Computed properties of Hf3TiC4 (Cmce)

This crystal was derived from TiC (Fm-3m) by relaxing it anew from the NiAs type structure, then replacing 75% of the Ti by Hf in an ordered pattern.

How was it computed?
The geometry is from r2SCAN (VASP, 520 eV cutoff) under symmetry constraints. Values from PBEsol (GPAW) and the machine-learned potential PET-OMat-S follow a separate relaxation.

Computing times, on virtual CPUs of a shared AMD EPYC server
Method | k-points | One run
r2SCAN (VASP) | 6×6×6 | not given
r2SCAN (GPAW) | 6×6×6 | 8.1 min on 8 CPUs
PBEsol (GPAW) | 6×6×6 | 3.7 min on 8 CPUs
PET-OMat-S | n/a | 1.2 s on 1 CPU
PBEsol+DMFT (w2dynamics) | 6×6×6 | not given
One run is the wall time to compute the 16-atom cell from scratch, at fixed geometry with those k-points, plus any analysis of its bands, orbitals and charges, which differs between methods. DMFT's k-points and times are for primitive cells, which can have fewer atoms, and one run covers its bands and all the iterations of its loop.

The formation energy's elemental references include diamond-cubic C. The density of states is a broadened average over interpolated bands, and can be 20% or more from the value at the Fermi level itself.

Where are the atoms?
data_Hf3TiC4
_symmetry_space_group_name_H-M 'Cmce'
_symmetry_Int_Tables_number 64
_cell_length_a 6.425
_cell_length_b 11.109
_cell_length_c 5.646
_cell_angle_alpha 90
_cell_angle_beta 90
_cell_angle_gamma 90
loop_
_atom_site_label
_atom_site_fract_x
_atom_site_fract_y
_atom_site_fract_z
Ti1 0 0 0
Hf1 0.25 0.25 0
Hf2 0 0 0.5
C1 0.25 0.0817 0.25
C2 0 0.3359 0.2558

What does the calculation predict?
Property | r2SCAN | PBEsol | PET-OMat-S
Formation energy (eV/atom) | −0.593 | −0.411 | −0.432
Volume per atom (Å³) | 12.59 | 12.44 | 12.65
Bulk modulus (GPa) | n/a | n/a | 214
Density of states within 0.4 eV of E_F (states/eV per atom) | 0.21 | 0.25 | n/a

It has no band gap in r2SCAN, and the states at the Fermi level are mainly C p, Hf d and Ti d. Dynamical mean-field theory (PBEsol+DMFT in w2dynamics; U = 3.7 eV and J = 0.57 eV on Ti d) describes the paramagnet at 600 K. Such results depend on U and J. The paramagnet is a Fermi liquid. It has a mass enhancement of 1.0 and no large unscreened d moment.

What is known of its stability?
At 0 K, PET-OMat-S finds it unstable, with imaginary vibration at the zone centre (down to 101i cm⁻¹). Its r2SCAN energy of mixing from TiC and HfC in the P63/mmc structure is +29 meV/atom.